Relaxed structures: KRbLaBiSe4

In KRbLaBiSe4, every Bi atom was replaced by As or Sb. Each began in the structure of KRbLaBiSe4, and the atoms and the lattice relaxed within its symmetry.

KRbLaBiSe4 (P2/m), relaxed in r2SCAN+SOC (our DFT code):
{"group": "P2/m", "cell": {"a": 7.598, "b": 4.389, "c": 8.231, "beta": 107.93}, "sites": [["Bi", "1g", 0.5, 0, 0.5], ["K", "1a", 0, 0, 0], ["La", "1f", 0, 0.5, 0.5], ["Rb", "1e", 0.5, 0.5, 0], ["Se", "2m", 0.2372, 0, 0.7076], ["Se", "2n", 0.2651, 0.5, 0.2907]]}

KRbLaBiSe4 (P2/m), relaxed in MS-B86bl (VASP):
{"group": "P2/m", "cell": {"a": 7.64, "b": 4.419, "c": 8.379, "beta": 107.75}, "sites": [["Bi", "1g", 0.5, 0, 0.5], ["K", "1a", 0, 0, 0], ["La", "1f", 0, 0.5, 0.5], ["Rb", "1e", 0.5, 0.5, 0], ["Se", "2m", 0.2364, 0, 0.7023], ["Se", "2n", 0.2679, 0.5, 0.2966]]}

KRbLaAsSe4 (P2/m), unstable to distortion according to a learned potential, relaxed in PBEsol (our DFT code):
{"group": "P2/m", "cell": {"a": 7.306, "b": 4.206, "c": 8.103, "beta": 107.52}, "sites": [["As", "1g", 0.5, 0, 0.5], ["K", "1a", 0, 0, 0], ["La", "1f", 0, 0.5, 0.5], ["Rb", "1e", 0.5, 0.5, 0], ["Se", "2m", 0.2553, 0, 0.7003], ["Se", "2n", 0.2887, 0.5, 0.3078]]}

KRbLaSbSe4 (P2/m), unstable to distortion according to a learned potential, relaxed in PBEsol (our DFT code):
{"group": "P2/m", "cell": {"a": 7.469, "b": 4.297, "c": 8.11, "beta": 107.77}, "sites": [["K", "1a", 0, 0, 0], ["La", "1f", 0, 0.5, 0.5], ["Rb", "1e", 0.5, 0.5, 0], ["Sb", "1g", 0.5, 0, 0.5], ["Se", "2m", 0.2429, 0, 0.705], ["Se", "2n", 0.2719, 0.5, 0.296]]}

KRbLaSbSe4 (P2/m), unstable to distortion according to a learned potential, relaxed in r2SCAN+SOC (our DFT code):
{"group": "P2/m", "cell": {"a": 7.545, "b": 4.348, "c": 8.207, "beta": 107.78}, "sites": [["K", "1a", 0, 0, 0], ["La", "1f", 0, 0.5, 0.5], ["Rb", "1e", 0.5, 0.5, 0], ["Sb", "1g", 0.5, 0, 0.5], ["Se", "2m", 0.2427, 0, 0.7051], ["Se", "2n", 0.2718, 0.5, 0.2958]]}

KRbLaSbSe4 (P2/m), unstable to distortion according to a learned potential, relaxed in MS-B86bl (VASP):
{"group": "P2/m", "cell": {"a": 7.593, "b": 4.382, "c": 8.351, "beta": 107.63}, "sites": [["K", "1a", 0, 0, 0], ["La", "1f", 0, 0.5, 0.5], ["Rb", "1e", 0.5, 0.5, 0], ["Sb", "1g", 0.5, 0, 0.5], ["Se", "2m", 0.2413, 0, 0.7002], ["Se", "2n", 0.2739, 0.5, 0.3011]]}
